Relaxed structures: HfTi3Si2Ge2

A uniaxial stress strained HfTi3Si2Ge2 along [001]. Positive strain is tensile. Indices refer to the conventional cell of the ordered crystal (Pm). The atoms and the rest of the lattice relaxed, so that the only stress is the imposed one.

HfTi3Si2Ge2 (Pm), +0.5% uniaxial strain along [001], relaxed in r2SCAN (VASP):
{"group": "Pm", "cell": {"a": 5.101, "b": 3.709, "c": 6.75, "beta": 90.54}, "sites": [["Ge", "1a", 0.3668, 0, 0.1984], ["Ge", "1b", 0.0355, 0.5, 0.2883], ["Hf", "1a", 0.0724, 0, 0.5802], ["Si", "1a", 0.5589, 0, 0.7116], ["Si", "1b", 0.8354, 0.5, 0.801], ["Ti", "1a", 0.8357, 0, 0.0618], ["Ti", "1b", 0.3243, 0.5, 0.9189], ["Ti", "1b", 0.565, 0.5, 0.4398]]}

HfTi3Si2Ge2 (Pm), +0.5% uniaxial strain along [001], relaxed in PBEsol (VASP):
{"group": "Pm", "cell": {"a": 5.074, "b": 3.695, "c": 6.689, "beta": 90.57}, "sites": [["Ge", "1a", 0.3674, 0, 0.1986], ["Ge", "1b", 0.0351, 0.5, 0.2874], ["Hf", "1a", 0.0711, 0, 0.5793], ["Si", "1a", 0.5573, 0, 0.7118], ["Si", "1b", 0.8372, 0.5, 0.8017], ["Ti", "1a", 0.8359, 0, 0.0626], ["Ti", "1b", 0.3252, 0.5, 0.9195], ["Ti", "1b", 0.5649, 0.5, 0.439]]}

HfTi3Si2Ge2 (Pm), +1% uniaxial strain along [001], relaxed in r2SCAN (VASP):
{"group": "Pm", "cell": {"a": 5.097, "b": 3.702, "c": 6.784, "beta": 90.53}, "sites": [["Ge", "1a", 0.367, 0, 0.1986], ["Ge", "1b", 0.0352, 0.5, 0.2882], ["Hf", "1a", 0.0725, 0, 0.5799], ["Si", "1a", 0.5588, 0, 0.7117], ["Si", "1b", 0.8357, 0.5, 0.8009], ["Ti", "1a", 0.8357, 0, 0.0612], ["Ti", "1b", 0.3242, 0.5, 0.9191], ["Ti", "1b", 0.565, 0.5, 0.4405]]}

HfTi3Si2Ge2 (Pm), +1% uniaxial strain along [001], relaxed in PBEsol (VASP):
{"group": "Pm", "cell": {"a": 5.07, "b": 3.688, "c": 6.722, "beta": 90.57}, "sites": [["Ge", "1a", 0.3676, 0, 0.1988], ["Ge", "1b", 0.0348, 0.5, 0.2873], ["Hf", "1a", 0.0712, 0, 0.5789], ["Si", "1a", 0.5571, 0, 0.712], ["Si", "1b", 0.8375, 0.5, 0.8016], ["Ti", "1a", 0.8359, 0, 0.062], ["Ti", "1b", 0.325, 0.5, 0.9198], ["Ti", "1b", 0.5649, 0.5, 0.4397]]}

HfTi3Si2Ge2 (Pm), +1.5% uniaxial strain along [001], relaxed in r2SCAN (VASP):
{"group": "Pm", "cell": {"a": 5.092, "b": 3.695, "c": 6.817, "beta": 90.53}, "sites": [["Ge", "1a", 0.3672, 0, 0.1987], ["Ge", "1b", 0.0348, 0.5, 0.2882], ["Hf", "1a", 0.0726, 0, 0.5796], ["Si", "1a", 0.5586, 0, 0.7118], ["Si", "1b", 0.836, 0.5, 0.8008], ["Ti", "1a", 0.8358, 0, 0.0605], ["Ti", "1b", 0.3241, 0.5, 0.9192], ["Ti", "1b", 0.565, 0.5, 0.4411]]}

HfTi3Si2Ge2 (Pm), +1.5% uniaxial strain along [001], relaxed in PBEsol (VASP):
{"group": "Pm", "cell": {"a": 5.066, "b": 3.68, "c": 6.755, "beta": 90.56}, "sites": [["Ge", "1a", 0.3678, 0, 0.1989], ["Ge", "1b", 0.0344, 0.5, 0.2873], ["Hf", "1a", 0.0713, 0, 0.5786], ["Si", "1a", 0.5569, 0, 0.7121], ["Si", "1b", 0.8379, 0.5, 0.8016], ["Ti", "1a", 0.8359, 0, 0.0613], ["Ti", "1b", 0.3249, 0.5, 0.9199], ["Ti", "1b", 0.5649, 0.5, 0.4403]]}

HfTi3Si2Ge2 (Pm), +1.5% uniaxial strain along [001], other dimensions held, relaxed in r2SCAN (VASP):
{"group": "Pm", "cell": {"a": 5.105, "b": 3.716, "c": 6.817, "beta": 90.55}, "sites": [["Ge", "1a", 0.3672, 0, 0.1986], ["Ge", "1b", 0.0347, 0.5, 0.2884], ["Hf", "1a", 0.0724, 0, 0.5797], ["Si", "1a", 0.5587, 0, 0.7118], ["Si", "1b", 0.8359, 0.5, 0.8007], ["Ti", "1a", 0.8361, 0, 0.0606], ["Ti", "1b", 0.3244, 0.5, 0.9192], ["Ti", "1b", 0.5646, 0.5, 0.4411]]}

HfTi3Si2Ge2 (Pm), +1.5% uniaxial strain along [001], other dimensions held, relaxed in PBEsol (VASP):
{"group": "Pm", "cell": {"a": 5.079, "b": 3.703, "c": 6.755, "beta": 90.59}, "sites": [["Ge", "1a", 0.3678, 0, 0.1989], ["Ge", "1b", 0.0343, 0.5, 0.2874], ["Hf", "1a", 0.071, 0, 0.5787], ["Si", "1a", 0.5571, 0, 0.7121], ["Si", "1b", 0.8377, 0.5, 0.8014], ["Ti", "1a", 0.8363, 0, 0.0614], ["Ti", "1b", 0.3253, 0.5, 0.9199], ["Ti", "1b", 0.5645, 0.5, 0.4403]]}
